Relaxed structures: MoMnFeAl

In MoMnFeAl, every Al atom was replaced by Zn, Ga or In. Each began in the structure of MoMnFeAl, and the atoms and the lattice relaxed within its symmetry.

MoMnFeAl (F-43m), relaxed in PBEsol (VASP):
{"group": "F-43m", "cell": {"a": 5.792}, "sites": [["Al", "4b", 0, 0, 0.5], ["Fe", "4d", 0.25, 0.25, 0.75], ["Mn", "4c", 0.25, 0.25, 0.25], ["Mo", "4a", 0, 0, 0]]}

MoMnFeAl (F-43m), relaxed in WC (Quantum ESPRESSO):
{"group": "F-43m", "cell": {"a": 5.799}, "sites": [["Al", "4b", 0, 0, 0.5], ["Fe", "4d", 0.25, 0.25, 0.75], ["Mn", "4c", 0.25, 0.25, 0.25], ["Mo", "4a", 0, 0, 0]]}

MoMnFeAl (F-43m), relaxed in r2SCAN (GPAW):
{"group": "F-43m", "cell": {"a": 5.832}, "sites": [["Al", "4b", 0, 0, 0.5], ["Fe", "4d", 0.25, 0.25, 0.75], ["Mn", "4c", 0.25, 0.25, 0.25], ["Mo", "4a", 0, 0, 0]]}

MoMnFeAl (F-43m), relaxed in TM (VASP):
{"group": "F-43m", "cell": {"a": 5.81}, "sites": [["Al", "4b", 0, 0, 0.5], ["Fe", "4d", 0.25, 0.25, 0.75], ["Mn", "4c", 0.25, 0.25, 0.25], ["Mo", "4a", 0, 0, 0]]}

MoMnFeAl (F-43m), relaxed in HSE12 (VASP):
{"group": "F-43m", "cell": {"a": 5.776}, "sites": [["Al", "4b", 0, 0, 0.5], ["Fe", "4d", 0.25, 0.25, 0.75], ["Mn", "4c", 0.25, 0.25, 0.25], ["Mo", "4a", 0, 0, 0]]}

MoMnFeAl (F-43m), relaxed in HSE06 (VASP):
{"group": "F-43m", "cell": {"a": 5.786}, "sites": [["Al", "4b", 0, 0, 0.5], ["Fe", "4d", 0.25, 0.25, 0.75], ["Mn", "4c", 0.25, 0.25, 0.25], ["Mo", "4a", 0, 0, 0]]}

MoMnFeAl (F-43m), relaxed in vdW-DF-C09 (SIESTA):
{"group": "F-43m", "cell": {"a": 5.816}, "sites": [["Al", "4b", 0, 0, 0.5], ["Fe", "4d", 0.25, 0.25, 0.75], ["Mn", "4c", 0.25, 0.25, 0.25], ["Mo", "4a", 0, 0, 0]]}

MoMnFeZn (F-43m), spin-polarized, relaxed in WC (Quantum ESPRESSO):
{"group": "F-43m", "cell": {"a": 5.791}, "sites": [["Fe", "4d", 0.25, 0.25, 0.75], ["Mn", "4c", 0.25, 0.25, 0.25], ["Mo", "4a", 0, 0, 0], ["Zn", "4b", 0, 0, 0.5]]}

MoMnFeZn (F-43m), spin-polarized, relaxed in r2SCAN (GPAW) (doubtful):
{"group": "F-43m", "cell": {"a": 6.046}, "sites": [["Fe", "4d", 0.25, 0.25, 0.75], ["Mn", "4c", 0.25, 0.25, 0.25], ["Mo", "4a", 0, 0, 0], ["Zn", "4b", 0, 0, 0.5]]}

MoMnFeZn (F-43m), spin-polarized, relaxed in TM (VASP):
{"group": "F-43m", "cell": {"a": 5.812}, "sites": [["Fe", "4d", 0.25, 0.25, 0.75], ["Mn", "4c", 0.25, 0.25, 0.25], ["Mo", "4a", 0, 0, 0], ["Zn", "4b", 0, 0, 0.5]]}

MoMnFeGa (F-43m), relaxed in WC (Quantum ESPRESSO):
{"group": "F-43m", "cell": {"a": 5.8}, "sites": [["Fe", "4d", 0.25, 0.25, 0.75], ["Ga", "4b", 0, 0, 0.5], ["Mn", "4c", 0.25, 0.25, 0.25], ["Mo", "4a", 0, 0, 0]]}

MoMnFeGa (F-43m), relaxed in r2SCAN (GPAW):
{"group": "F-43m", "cell": {"a": 5.837}, "sites": [["Fe", "4d", 0.25, 0.25, 0.75], ["Ga", "4b", 0, 0, 0.5], ["Mn", "4c", 0.25, 0.25, 0.25], ["Mo", "4a", 0, 0, 0]]}

MoMnFeGa (F-43m), relaxed in TM (VASP):
{"group": "F-43m", "cell": {"a": 5.816}, "sites": [["Fe", "4d", 0.25, 0.25, 0.75], ["Ga", "4b", 0, 0, 0.5], ["Mn", "4c", 0.25, 0.25, 0.25], ["Mo", "4a", 0, 0, 0]]}

MoMnFeGa (F-43m), relaxed in HSE12 (VASP):
{"group": "F-43m", "cell": {"a": 5.79}, "sites": [["Fe", "4d", 0.25, 0.25, 0.75], ["Ga", "4b", 0, 0, 0.5], ["Mn", "4c", 0.25, 0.25, 0.25], ["Mo", "4a", 0, 0, 0]]}

MoMnFeGa (F-43m), relaxed in HSE06 (VASP):
{"group": "F-43m", "cell": {"a": 5.799}, "sites": [["Fe", "4d", 0.25, 0.25, 0.75], ["Ga", "4b", 0, 0, 0.5], ["Mn", "4c", 0.25, 0.25, 0.25], ["Mo", "4a", 0, 0, 0]]}

MoMnFeGa (F-43m), relaxed in vdW-DF-C09 (SIESTA):
{"group": "F-43m", "cell": {"a": 5.818}, "sites": [["Fe", "4d", 0.25, 0.25, 0.75], ["Ga", "4b", 0, 0, 0.5], ["Mn", "4c", 0.25, 0.25, 0.25], ["Mo", "4a", 0, 0, 0]]}

MoMnFeZn (F-43m), held on the lattice of MoMnFeAl, spin-polarized, relaxed in PBEsol (VASP):
{"group": "F-43m", "cell": {"a": 5.792}, "sites": [["Fe", "4d", 0.25, 0.25, 0.75], ["Mn", "4c", 0.25, 0.25, 0.25], ["Mo", "4a", 0, 0, 0], ["Zn", "4b", 0, 0, 0.5]]}

MoMnFeZn (F-43m), held on the lattice of MoMnFeAl, spin-polarized, relaxed in WC (Quantum ESPRESSO):
{"group": "F-43m", "cell": {"a": 5.799}, "sites": [["Fe", "4d", 0.25, 0.25, 0.75], ["Mn", "4c", 0.25, 0.25, 0.25], ["Mo", "4a", 0, 0, 0], ["Zn", "4b", 0, 0, 0.5]]}

MoMnFeZn (F-43m), held on the lattice of MoMnFeAl, spin-polarized, relaxed in TM (VASP):
{"group": "F-43m", "cell": {"a": 5.81}, "sites": [["Fe", "4d", 0.25, 0.25, 0.75], ["Mn", "4c", 0.25, 0.25, 0.25], ["Mo", "4a", 0, 0, 0], ["Zn", "4b", 0, 0, 0.5]]}
